Relaxed structures: MgZnO2

Biaxial strain was applied to MgZnO2 in the (0001) plane. Positive strain is tensile. Indices refer to the conventional cell of the ordered crystal (R3m). On the cubic axes of the simpler crystal in which Mg and Zn aren't told apart, (0001) is of the type {111}. The atoms and the rest of the lattice relaxed, so that the only stress is the imposed one.

MgZnO2 (R3m), +1% biaxial strain in the (0001) plane, relaxed in PBE (VASP):
{"group": "R3m", "cell": {"a": 3.303, "c": 15.799}, "sites": [["Mg", "3a", 0, 0, 0.0019], ["O", "3a", 0, 0, 0.3728], ["O", "3a", 0, 0, 0.8756], ["Zn", "3a", 0, 0, 0.4997]]}

MgZnO2 (R3m), +2% biaxial strain in the (0001) plane, relaxed in PBE (VASP):
{"group": "R3m", "cell": {"a": 3.336, "c": 15.694}, "sites": [["Mg", "3a", 0, 0, 0.9977], ["O", "3a", 0, 0, 0.125], ["O", "3a", 0, 0, 0.6276], ["Zn", "3a", 0, 0, 0.4997]]}

MgZnO2 (R3m), +3% biaxial strain in the (0001) plane, relaxed in PBE (VASP):
{"group": "R3m", "cell": {"a": 3.369, "c": 15.59}, "sites": [["Mg", "3a", 0, 0, 0.0028], ["O", "3a", 0, 0, 0.372], ["O", "3a", 0, 0, 0.8744], ["Zn", "3a", 0, 0, 0.5008]]}

MgZnO2 (R3m), +3% biaxial strain in the (0001) plane, other dimensions held, relaxed in PBE (VASP):
{"group": "R3m", "cell": {"a": 3.369, "c": 15.907}, "sites": [["Mg", "3a", 0, 0, 0.0021], ["O", "3a", 0, 0, 0.3727], ["O", "3a", 0, 0, 0.8751], ["Zn", "3a", 0, 0, 0.5]]}
